Relaxed structures: In4Ga4SSe7

The amount of Pb in In4Ga4SSe7 was varied, by putting it in place of one Ga atom (site 2 of 4) in cells of 32 and 16 atoms. In each cell the atoms and the lattice relaxed.

Pb substituting for Ga (site 2 of 4) in In4Ga4SSe7 (Pm), 12.5% Pb, spin-polarized, relaxed in PBE+D3(BJ) (VASP):
32
Lattice="-6.7688 3.9319 -0.0103 6.7688 3.9319 0.0103 -0.0246 3.9319 -16.3547" pbc="T T T"
Se -1.136 5.819 -14.905
Se -4.693 7.864 -14.93
Se -1.136 9.909 -14.905
Se 2.216 7.864 -14.725
In -2.339 7.864 -13.795
In 1.063 5.877 -13.431
In 4.503 7.864 -13.418
In 1.063 9.851 -13.431
Ga -2.166 3.932 -10.795
Ga 1.068 5.836 -10.794
Ga -5.7 5.96 -10.804
Pb -2.143 7.864 -10.781
Se 2.232 7.864 -9.762
S -1.013 5.657 -9.679
S 5.756 6.139 -9.669
Se 2.102 3.932 -9.582
Se -2.265 3.932 -6.632
Se -5.637 5.886 -6.632
Se 1.132 5.909 -6.622
Se -2.247 7.864 -6.648
Ga 2.255 3.932 -5.521
Ga -1.133 5.895 -5.519
Ga 5.636 5.9 -5.509
Ga 2.255 7.864 -5.487
In -1.139 1.963 -2.891
In -4.525 3.932 -2.876
In 2.25 3.932 -2.897
In -1.139 5.901 -2.891
Se 1.121 1.978 -1.535
Se -2.256 3.932 -1.539
Se 4.502 3.932 -1.531
Se 1.121 5.886 -1.535

Pb substituting for Ga (site 2 of 4) in In4Ga4SSe7 (Pm), 25% Pb, relaxed in PBE+D3(BJ) (VASP):
16
Lattice="0 -3.9372 0 -6.8941 0 0.0215 0.0514 0 -16.4374" pbc="T T T"
Se -0.927 -1.969 -15.136
Se -4.564 0 -14.83
In -2.107 0 -13.839
In -5.716 -1.969 -13.471
Ga -5.87 -1.969 -10.827
Pb -2.312 0 -10.801
S -0.94 -1.969 -9.615
Se -4.912 0 -9.629
Se -5.727 -1.969 -6.603
Se -2.294 0 -6.633
Ga -1.129 -1.969 -5.537
Ga -4.578 0 -5.505
In -1.114 -1.969 -2.904
In -4.564 0 -2.88
Se -2.269 0 -1.568
Se -5.72 -1.969 -1.548
